Computed properties of NiZr4N5 (I4/m)

This crystal was built from MgZr4N5 (I4/m) by replacing Mg by Ni.

r2SCAN: meta-GGA DFT (our DFT code), gave the structure
HSE06: hybrid DFT (our DFT code), relaxed for itself

Computing times, on virtual CPUs of a shared AMD EPYC server
Method | k-points | One run
r2SCAN (our DFT code) | 8×8×8 | 1.8 min on 1 CPU
r2SCAN (VASP) | 8×8×8 | not given
MS0 (VASP) | 8×8×8 | not given
r2SCAN+rVV10 (our DFT code) | 8×8×8 | 88 s on 2 CPUs
HSE06 (our DFT code) | 8×8×8 | 58 s on 16 CPUs
PBEsol+DMFT (w2dynamics) | 8×8×8 | not given
One run is the wall time to compute the 10-atom cell from scratch, at fixed geometry with those k-points, plus any analysis of its bands, orbitals and charges, which differs between methods. DMFT's k-points and times are for primitive cells, which can have fewer atoms, and one run covers its bands and all the iterations of its loop.

A machine-learned potential finds that this structure, once disturbed, distorts and gains at least 58 meV per atom. r2SCAN tends to overstate a metal's moments. HSE06 tends to make a metal's bands too wide and its moments too large, so a GGA is often nearer to measurement. The density of states is a broadened average over interpolated bands, and can be 20% or more from the value at the Fermi level itself. Bulk NiZr4N5 was computed with parallel spins. At its relaxed geometry under PBEsol, the lower of two antiparallel starts ends within 15 meV per magnetic atom, so the true order is left open. That test may not hold for r2SCAN, which finds much larger moments.

Property | Method and value
Formation energy (eV/atom) | r2SCAN gives −1.534, HSE06 gives −1.506
Spin moment per atom (μB) | r2SCAN gives 0.16, HSE06 gives 0.20
Volume per atom (Å³) | r2SCAN gives 11.66, HSE06 gives 11.50
Density of states at E_F (states/eV per atom) | r2SCAN gives 0.30, HSE06 gives 0.19

It has no band gap in r2SCAN, and the states at the Fermi level are mainly Zr d and Ni d. It has none in HSE06 either. All-electron LDA (VWN) in the program FLEUR disagrees on the density of states at E_F, giving 0.51 states/eV per atom. Local-orbital LDA in the program SIESTA disagrees on the density of states at E_F, giving 0.50 states/eV per atom. Dynamical mean-field theory (PBEsol+DMFT in w2dynamics; U = 8.9 eV and J = 0.93 eV on Ni d; a static U of 6 eV on N p) describes the paramagnet at 600 K. Such results depend on U and J, and some true Mott insulators stay metals. The paramagnet is a metal whose carriers scatter off the localised d electrons of Ni, so no mass enhancement is given. It has unscreened d moments of up to 0.9 μB.

At 0 K, PBEsol in our DFT code finds it unstable, with imaginary vibration at the zone centre (down to 115i cm⁻¹).

The crystal is tetragonal (I4/m). Its primitive cell in JSON:
{"lattice_angstrom": [[-3.5841, 3.5841, 2.2692], [3.5841, -3.5841, 2.2692], [3.5841, 3.5841, -2.2692]], "species": ["N", "N", "N", "N", "N", "Ni", "Zr", "Zr", "Zr", "Zr"], "fractional": [[0.5, 0.5, 0.0], [0.0978, 0.699, 0.7968], [0.9022, 0.301, 0.2032], [0.301, 0.0978, 0.3988], [0.699, 0.9022, 0.6012], [0.0, 0.0, 0.0], [0.203, 0.3937, 0.5967], [0.797, 0.6063, 0.4033], [0.6063, 0.203, 0.8093], [0.3937, 0.797, 0.1907]]}